Computed properties of W3AlMo2N6 (Cm)

W3AlMo2N6 was derived from WMoN2 (Cm; itself made from MoN by substitution) by replacing 33.3% of the Mo by Al in an ordered pattern.

The geometry is from PBE (our DFT code, 420 eV cutoff) under symmetry constraints. Values from the machine-learned potential PET-OMat-S follow a separate relaxation.

Computing times, on virtual CPUs of a shared Intel Xeon (Granite Rapids) server
Method | k-points | One run
PBE (our DFT code) | 11×11×5 | 3.2 min on 2 CPUs
r2SCAN+rVV10 (VASP) | 11×11×5 | not given
PET-OMat-S | n/a | under 1 s on 1 CPU
One run is the wall time to compute the 12-atom cell from scratch, at fixed geometry with those k-points, plus any analysis of its bands, orbitals and charges, which differs between methods.

The density of states is a broadened average over interpolated bands, and can be 20% or more from the value at the Fermi level itself.

The crystal is monoclinic (Cm). Its primitive cell in extended XYZ format, in Å:
12
Lattice="0 -2.8533 0 -6.1541 1.4267 -0.0611 3.1425 0 -6.8082" pbc="T T T"
N 2.329 -1.427 -5.574
N -0.017 0 -3.619
N -2.98 -1.427 -3.242
N -5.333 0 -1.291
N -1.859 0 -0.995
N -1.166 -1.427 -5.899
Al 3.124 0 -6.796
Mo 0.6 0 -5.77
Mo -4.575 0 -3.461
W -1.95 0 -4.478
W -1.051 -1.427 -2.399
W -3.619 -1.427 -1.096

At 0 K, PET-OMat-S finds no imaginary vibration in a supercell of 24 atoms.

Formation energy (eV/atom): PBE gives −0.355, PET-OMat-S gives −0.433
Volume per atom (Å³): PBE gives 10.01, PET-OMat-S gives 10.01
Bulk modulus (GPa): PET-OMat-S gives 329
Density of states within 0.4 eV of E_F (states/eV per atom): PBE gives 0.32

It has no band gap in PBE, and the states at the Fermi level are mainly W d and Mo d.